Relaxed structures: Sr2HfTiO6

A uniaxial stress strained Sr2HfTiO6 along [100]. Positive strain is tensile. Indices refer to the conventional cell of the ordered crystal (P4/mmm). On the cubic axes of the simpler crystal in which Ti and Hf aren't told apart, [100] is of the type <110>. The atoms and the rest of the lattice relaxed, so that the only stress is the imposed one.

Sr2HfTiO6 (P4/mmm), -3% uniaxial strain along [100], relaxed in PBEsol (VASP):
{"group": "Pmmm", "cell": {"a": 4.039, "b": 5.471, "c": 5.704}, "sites": [["Hf", "1a", 0, 0, 0], ["O", "1b", 0.5, 0, 0], ["O", "1h", 0.5, 0.5, 0.5], ["O", "4u", 0, 0.2563, 0.2573], ["Sr", "1d", 0.5, 0, 0.5], ["Sr", "1f", 0.5, 0.5, 0], ["Ti", "1g", 0, 0.5, 0.5]]}

Sr2HfTiO6 (P4/mmm), -1.5% uniaxial strain along [100], relaxed in PBEsol (VASP):
{"group": "Pmmm", "cell": {"a": 4.029, "b": 5.555, "c": 5.671}, "sites": [["Hf", "1a", 0, 0, 0], ["O", "1b", 0.5, 0, 0], ["O", "1h", 0.5, 0.5, 0.5], ["O", "4u", 0, 0.2565, 0.2569], ["Sr", "1d", 0.5, 0, 0.5], ["Sr", "1f", 0.5, 0.5, 0], ["Ti", "1g", 0, 0.5, 0.5]]}

Sr2HfTiO6 (P4/mmm), +1.5% uniaxial strain along [100], relaxed in PBEsol (VASP):
{"group": "Pmmm", "cell": {"a": 4.009, "b": 5.611, "c": 5.725}, "sites": [["Hf", "1g", 0, 0.5, 0.5], ["O", "1b", 0.5, 0, 0], ["O", "1h", 0.5, 0.5, 0.5], ["O", "4u", 0, 0.2436, 0.2432], ["Sr", "1d", 0.5, 0, 0.5], ["Sr", "1f", 0.5, 0.5, 0], ["Ti", "1a", 0, 0, 0]]}

Sr2HfTiO6 (P4/mmm), +3% uniaxial strain along [100], relaxed in PBEsol (VASP):
{"group": "Pmmm", "cell": {"a": 4.001, "b": 5.584, "c": 5.809}, "sites": [["Hf", "1g", 0, 0.5, 0.5], ["O", "1b", 0.5, 0, 0], ["O", "1h", 0.5, 0.5, 0.5], ["O", "4u", 0, 0.2439, 0.2432], ["Sr", "1d", 0.5, 0, 0.5], ["Sr", "1f", 0.5, 0.5, 0], ["Ti", "1a", 0, 0, 0]]}

Sr2HfTiO6 (P4/mmm), +3% uniaxial strain along [100], other dimensions held, relaxed in PBEsol (VASP):
{"group": "Pmmm", "cell": {"a": 4.019, "b": 5.64, "c": 5.809}, "sites": [["Hf", "1g", 0, 0.5, 0.5], ["O", "1b", 0.5, 0, 0], ["O", "1h", 0.5, 0.5, 0.5], ["O", "4u", 0, 0.2439, 0.2434], ["Sr", "1d", 0.5, 0, 0.5], ["Sr", "1f", 0.5, 0.5, 0], ["Ti", "1a", 0, 0, 0]]}
